Relaxed structures: LaAl2Ge2

In LaAl2Ge2, every Ge atom was replaced by Ga, As or Sb. Each began in the structure of LaAl2Ge2, and the atoms and the lattice relaxed within its symmetry.

LaAl2Ga2 (P-3m1), unstable to distortion according to a learned potential, relaxed in r2SCAN (our DFT code):
{"group": "P-3m1", "cell": {"a": 4.279, "c": 7.213}, "sites": [["Al", "2d", "1/3", "2/3", 0.6314], ["Ga", "2d", "1/3", "2/3", 0.2663], ["La", "1a", 0, 0, 0]]}

LaAl2Ga2 (P-3m1), unstable to distortion according to a learned potential, relaxed in PBEsol (our DFT code):
{"group": "P-3m1", "cell": {"a": 4.269, "c": 7.071}, "sites": [["Al", "2d", "1/3", "2/3", 0.6372], ["Ga", "2d", "1/3", "2/3", 0.2624], ["La", "1a", 0, 0, 0]]}

LaAl2As2 (P-3m1), relaxed in PBEsol (our DFT code):
{"group": "P-3m1", "cell": {"a": 4.426, "c": 6.498}, "sites": [["Al", "2d", "1/3", "2/3", 0.6649], ["As", "2d", "1/3", "2/3", 0.2814], ["La", "1a", 0, 0, 0]]}

LaAl2As2 (P-3m1), relaxed in PBE (CP2K):
{"group": "P-3m1", "cell": {"a": 4.507, "c": 6.586}, "sites": [["Al", "2d", "1/3", "2/3", 0.6648], ["As", "2d", "1/3", "2/3", 0.2828], ["La", "1a", 0, 0, 0]]}

LaAl2Sb2 (P-3m1), relaxed in r2SCAN (our DFT code):
{"group": "P-3m1", "cell": {"a": 4.854, "c": 6.665}, "sites": [["Al", "2d", "1/3", "2/3", 0.6892], ["La", "1a", 0, 0, 0], ["Sb", "2d", "1/3", "2/3", 0.2807]]}

LaAl2Sb2 (P-3m1), relaxed in PBEsol (our DFT code):
{"group": "P-3m1", "cell": {"a": 4.834, "c": 6.454}, "sites": [["Al", "2d", "1/3", "2/3", 0.7035], ["La", "1a", 0, 0, 0], ["Sb", "2d", "1/3", "2/3", 0.2812]]}

LaAl2Sb2 (P-3m1), relaxed in PBE (CP2K):
{"group": "P-3m1", "cell": {"a": 4.906, "c": 6.612}, "sites": [["Al", "2d", "1/3", "2/3", 0.6991], ["La", "1a", 0, 0, 0], ["Sb", "2d", "1/3", "2/3", 0.2819]]}

LaAl2Sb2 (P-3m1), held on the lattice of LaAl2Ge2, relaxed in r2SCAN (our DFT code):
{"group": "P-3m1", "cell": {"a": 4.288, "c": 7.06}, "sites": [["Al", "2d", "1/3", "2/3", 0.6502], ["La", "1a", 0, 0, 0], ["Sb", "2d", "1/3", "2/3", 0.274]]}

LaAl2Sb2 (P-3m1), held on the lattice of LaAl2Ge2, relaxed in PBEsol (our DFT code):
{"group": "P-3m1", "cell": {"a": 4.279, "c": 6.938}, "sites": [["Al", "2d", "1/3", "2/3", 0.6513], ["La", "1a", 0, 0, 0], ["Sb", "2d", "1/3", "2/3", 0.2696]]}

LaAl2Sb2 (P-3m1), held on the lattice of LaAl2Ge2, relaxed in PBE (CP2K):
{"group": "P-3m1", "cell": {"a": 4.356, "c": 7.018}, "sites": [["Al", "2d", "1/3", "2/3", 0.6545], ["La", "1a", 0, 0, 0], ["Sb", "2d", "1/3", "2/3", 0.2733]]}
